Relaxed structures: GeAs2Te4

The amount of Bi in GeAs2Te4 was varied, by putting it in place of one As atom in cells of 49, 28 and 14 atoms. In each cell the atoms and the lattice relaxed.

GeAs2Te4 (R-3m), relaxed in rVV10:
{"group": "R-3m", "cell": {"a": 4.2, "c": 40.159}, "sites": [["As", "6c", 0, 0, 0.4252], ["Ge", "3a", 0, 0, 0], ["Te", "6c", 0, 0, 0.1311], ["Te", "6c", 0, 0, 0.2887]]}

Bi substituting for As in GeAs2Te4 (R-3m), 7.14% Bi, relaxed in r2SCAN+rVV10:
{"group": "R3", "cell": {"a": 10.902, "c": 40.533}, "sites": [["As", "3a", 0, 0, 0.5652], ["As", "9b", 0.0437, 0.2235, 0.3854], ["As", "9b", 0.051, 0.2416, 0.2356], ["As", "9b", 0.1387, 0.7011, 0.5635], ["As", "9b", 0.1563, 0.7305, 0.7198], ["Bi", "3a", 0, 0, 0.7197], ["Ge", "3a", 0, 0, 0.1378], ["Ge", "9b", 0.0538, 0.2431, 0.8071], ["Ge", "9b", 0.1427, 0.7132, 0.1483], ["Te", "3a", 0, 0, 0.0164], ["Te", "3a", 0, 0, 0.2718], ["Te", "3a", 0, 0, 0.4303], ["Te", "3a", 0, 0, 0.8546], ["Te", "9b", 0.0447, 0.2368, 0.0997], ["Te", "9b", 0.0476, 0.2384, 0.5202], ["Te", "9b", 0.0504, 0.2369, 0.9369], ["Te", "9b", 0.0522, 0.26, 0.6784], ["Te", "9b", 0.1379, 0.7168, 0.4342], ["Te", "9b", 0.1392, 0.7123, 0.8533], ["Te", "9b", 0.1423, 0.7109, 0.0148], ["Te", "9b", 0.1459, 0.7172, 0.2709]]}

Bi substituting for As in GeAs2Te4 (R-3m), 7.14% Bi, relaxed in rVV10:
{"group": "R3", "cell": {"a": 11.191, "c": 40.623}, "sites": [["As", "3a", 0, 0, 0.4322], ["As", "9b", 0.0334, 0.8049, 0.1011], ["As", "9b", 0.0649, 0.8237, 0.9493], ["As", "9b", 0.143, 0.4256, 0.4286], ["As", "9b", 0.1549, 0.4433, 0.2838], ["Bi", "3a", 0, 0, 0.2813], ["Ge", "3a", 0, 0, 0.8631], ["Ge", "9b", 0.046, 0.8097, 0.5177], ["Ge", "9b", 0.1438, 0.4225, 0.86], ["Te", "3a", 0, 0, 0.1437], ["Te", "3a", 0, 0, 0.5715], ["Te", "3a", 0, 0, 0.7252], ["Te", "3a", 0, 0, 0.9865], ["Te", "9b", 0.0447, 0.8086, 0.6548], ["Te", "9b", 0.0452, 0.8048, 0.8121], ["Te", "9b", 0.0506, 0.8126, 0.393], ["Te", "9b", 0.0508, 0.8045, 0.2336], ["Te", "9b", 0.128, 0.4104, 0.9906], ["Te", "9b", 0.1405, 0.431, 0.5682], ["Te", "9b", 0.1424, 0.4286, 0.1455], ["Te", "9b", 0.147, 0.4299, 0.7272]]}

Bi substituting for As in GeAs2Te4 (R-3m), 12.5% Bi, relaxed in r2SCAN+rVV10:
{"group": "R3m", "cell": {"a": 8.234, "c": 40.656}, "sites": [["As", "3a", 0, 0, 0.0738], ["As", "9b", 0.0034, 0.5017, 0.0789], ["As", "9b", 0.0075, 0.5037, 0.9242], ["Bi", "3a", 0, 0, 0.9202], ["Ge", "3a", 0, 0, 0.4935], ["Ge", "9b", 0.0045, 0.5022, 0.5009], ["Te", "3a", 0, 0, 0.2101], ["Te", "3a", 0, 0, 0.3745], ["Te", "3a", 0, 0, 0.6275], ["Te", "3a", 0, 0, 0.791], ["Te", "9b", 0.0026, 0.5013, 0.3724], ["Te", "9b", 0.0027, 0.5014, 0.7892], ["Te", "9b", 0.0126, 0.5063, 0.2076], ["Te", "9b", 0.1764, 0.3528, 0.9633]]}

Bi substituting for As in GeAs2Te4 (R-3m), 12.5% Bi, relaxed in rVV10:
{"group": "R3m", "cell": {"a": 8.455, "c": 40.629}, "sites": [["As", "3a", 0, 0, 0.0698], ["As", "9b", 0.0048, 0.5024, 0.0769], ["As", "9b", 0.0087, 0.5043, 0.9274], ["Bi", "3a", 0, 0, 0.9214], ["Ge", "3a", 0, 0, 0.492], ["Ge", "9b", 0.0064, 0.5032, 0.5017], ["Te", "3a", 0, 0, 0.2116], ["Te", "3a", 0, 0, 0.3719], ["Te", "3a", 0, 0, 0.6308], ["Te", "3a", 0, 0, 0.7898], ["Te", "9b", 0.0022, 0.5011, 0.7874], ["Te", "9b", 0.003, 0.5015, 0.369], ["Te", "9b", 0.0126, 0.5063, 0.2087], ["Te", "9b", 0.1748, 0.3496, 0.9664]]}

Bi substituting for As in GeAs2Te4 (R-3m), 25% Bi, relaxed in r2SCAN+rVV10:
14
Lattice="-4.1455 0 0 2.0728 -3.5901 0 2.0728 -1.1967 27.0984" pbc="T T T"
Te 0 -2.393 1.473
Bi -2.073 -1.197 3.647
Te 2.073 -3.59 5.486
Te 0 -2.393 8.564
As -2.073 -1.197 10.1
Te 2.073 -3.59 11.931
Ge 0 -2.393 13.65
Te -2.073 -1.197 15.378
As 2.073 -3.59 17.204
Te 0 -2.393 18.744
Te -2.073 -1.197 21.78
As 2.073 -3.59 23.302
Te 0 -2.393 25.14
Ge -2.073 -1.197 26.839

Bi substituting for As in GeAs2Te4 (R-3m), 25% Bi, relaxed in rVV10:
14
Lattice="-4.2584 0 0 2.1292 -3.6879 0 2.1292 -1.2293 27.0317" pbc="T T T"
Te 0 -2.459 1.528
Bi -2.129 -1.229 3.715
Te 2.129 -3.688 5.574
Te 0 -2.459 8.426
As -2.129 -1.229 9.975
Te 2.129 -3.688 11.855
Ge 0 -2.459 13.616
Te -2.129 -1.229 15.402
As 2.129 -3.688 17.265
Te 0 -2.459 18.821
Te -2.129 -1.229 21.605
As 2.129 -3.688 23.143
Te 0 -2.459 25.034
Ge -2.129 -1.229 26.779
